Relaxed structures: Ga2InP2As

In Ga2InP2As, a fraction x of the Ga atoms was replaced by B. Every composition used one cell of 24 atoms with 8 of these sites, and the atoms and the lattice relaxed.

Ga7BIn4P8As4 (Fmm2), relaxed in PBEsol (VASP):
{"group": "Fmm2", "cell": {"a": 7.863, "b": 7.867, "c": 33.735}, "sites": [["As", "8d", 0.2238, 0, 0.1186], ["As", "8d", 0.2441, 0, 0.2963], ["B", "4a", 0, 0, 0.0819], ["Ga", "4a", 0, 0, 0.4164], ["Ga", "4a", 0, 0, 0.5829], ["Ga", "4a", 0, 0, 0.919], ["Ga", "8b", 0.25, 0.25, 0.1613], ["Ga", "8b", 0.25, 0.25, 0.3386], ["In", "4a", 0, 0, 0.2447], ["In", "4a", 0, 0, 0.7491], ["In", "8b", 0.25, 0.25, 0.0032], ["P", "8c", 0, 0.2197, 0.0497], ["P", "8c", 0, 0.2418, 0.7004], ["P", "8c", 0, 0.2471, 0.8781], ["P", "8d", 0.2444, 0, 0.4568]]}

Ga3B5In4P8As4 (C2), relaxed in PBEsol (VASP):
{"group": "C2", "cell": {"a": 7.341, "b": 32.358, "c": 5.189, "beta": 134.42}, "sites": [["As", "4c", 0.224, 0.301, 0.4385], ["As", "4c", 0.232, 0.1275, 0.4962], ["B", "2a", 0, 0.1634, 0], ["B", "2a", 0, 0.3418, 0], ["B", "2a", 0, 0.6622, 0], ["B", "2b", 0, 0.0894, 0.5], ["B", "2b", 0, 0.4115, 0.5], ["Ga", "2a", 0, 0.8382, 0], ["Ga", "2b", 0, 0.5842, 0.5], ["Ga", "2b", 0, 0.9153, 0.5], ["In", "2a", 0, 0.002, 0], ["In", "2a", 0, 0.4985, 0], ["In", "2b", 0, 0.2464, 0.5], ["In", "2b", 0, 0.7458, 0.5], ["P", "4c", 0.2052, 0.3767, 0.9559], ["P", "4c", 0.2173, 0.0518, 0.925], ["P", "4c", 0.222, 0.4494, 0.5161], ["P", "4c", 0.2415, 0.6943, 0.9952]]}

GaB7In4P8As4 (Fmm2), relaxed in PBEsol (VASP):
{"group": "Fmm2", "cell": {"a": 7.078, "b": 7.115, "c": 32.09}, "sites": [["As", "8d", 0.2423, 0, 0.3045], ["As", "8d", 0.2484, 0, 0.1246], ["B", "4a", 0, 0, 0.0871], ["B", "4a", 0, 0, 0.5887], ["B", "4a", 0, 0, 0.9097], ["B", "8b", 0.25, 0.25, 0.1613], ["B", "8b", 0.25, 0.25, 0.3401], ["Ga", "4a", 0, 0, 0.4137], ["In", "4a", 0, 0, 0.2456], ["In", "4a", 0, 0, 0.7485], ["In", "8b", 0.25, 0.25, 0.0018], ["P", "8c", 0, 0.23, 0.8732], ["P", "8c", 0, 0.2438, 0.5561], ["P", "8c", 0, 0.2463, 0.6932], ["P", "8d", 0.2165, 0, 0.9486]]}

B2InP2As (Pmm2), relaxed in r2SCAN (VASP):
{"group": "Pmm2", "cell": {"a": 3.487, "b": 3.508, "c": 15.99}, "sites": [["As", "1b", 0, 0.5, 0.2479], ["As", "1b", 0, 0.5, 0.614], ["B", "1a", 0, 0, 0.3227], ["B", "1a", 0, 0, 0.6861], ["B", "1d", 0.5, 0.5, 0.1731], ["B", "1d", 0.5, 0.5, 0.8223], ["In", "1a", 0, 0, 0.9978], ["In", "1d", 0.5, 0.5, 0.4977], ["P", "1b", 0, 0.5, 0.8885], ["P", "1c", 0.5, 0, 0.1079], ["P", "1c", 0.5, 0, 0.3882], ["P", "1c", 0.5, 0, 0.7538]]}

B2InP2As (Pmm2), relaxed in PBEsol (VASP):
{"group": "Pmm2", "cell": {"a": 3.453, "b": 3.499, "c": 15.956}, "sites": [["As", "1b", 0, 0.5, 0.2477], ["As", "1b", 0, 0.5, 0.6155], ["B", "1a", 0, 0, 0.3223], ["B", "1a", 0, 0, 0.6875], ["B", "1d", 0.5, 0.5, 0.1724], ["B", "1d", 0.5, 0.5, 0.8223], ["In", "1a", 0, 0, 0.9974], ["In", "1d", 0.5, 0.5, 0.4967], ["P", "1b", 0, 0.5, 0.8879], ["P", "1c", 0.5, 0, 0.1085], ["P", "1c", 0.5, 0, 0.3873], ["P", "1c", 0.5, 0, 0.7546]]}
